Computed properties of CsH2SbO4 (P21)

CsH2SbO4 was built from CsH2PO4 (P21) by replacing P by Sb.

PBE: plane-wave DFT (VASP), gave the structure
HSE06@PBE: hybrid DFT (GPAW), at the PBE geometry
MACE-MPA-0: machine-learned potential, relaxed for itself
r2SCAN: meta-GGA DFT (VASP), at the PBE geometry

Computing times, on virtual CPUs of a shared server
Method | k-points | One run
PBE (VASP) | 5×4×3 | not given
r2SCAN (VASP) | 5×4×3 | not given
HSE06@PBE (GPAW) | 3×2×2 | 3.8 min on 4 CPUs
MACE-MPA-0 | n/a | under 1 s on 1 CPU
One run is the wall time to compute the 16-atom cell from scratch, at fixed geometry with those k-points, plus any analysis of its bands, orbitals and charges, which differs between methods.

{"space_group": "P21 (No. 4)", "abc_angstrom": [5.162, 7.024, 8.474], "angles": [90, 104.78, 90], "sites": [["H", "2a", 0.0346, 0.4695, 0.9553], ["H", "2a", 0.7034, 0.2254, 0.3769], ["O", "2a", 0.1255, 0.9838, 0.1489], ["O", "2a", 0.2699, 0.4156, 0.0911], ["O", "2a", 0.0412, 0.8158, 0.6402], ["O", "2a", 0.5316, 0.1695, 0.4028], ["Sb", "2a", 0.2036, 0.2366, 0.2425], ["Cs", "2a", 0.3198, 0.2273, 0.7334]]}

Sb has 4 O at 1.88 to 1.94 Å.

At 0 K, PBE finds no imaginary vibration at the zone centre.

Property | Method and value
Band gap (eV) | PBE gives 2.73, HSE06@PBE gives 4.49, r2SCAN gives 3.24
Formation energy (eV/atom) | PBE gives −1.284, MACE-MPA-0 gives −1.454
Volume per atom (Å³) | PBE gives 18.57, MACE-MPA-0 gives 18.71
Mean static permittivity | PBE gives 7.2
Bulk modulus (GPa) | PBE gives 15, MACE-MPA-0 gives 17
Harmonic-mean electron mass (m_e) | PBE gives 0.629
Mean electronic permittivity | PBE gives 2.65

In PBE the gap is indirect; the valence edge is mainly O p; the conduction edge is mainly O p and Sb s.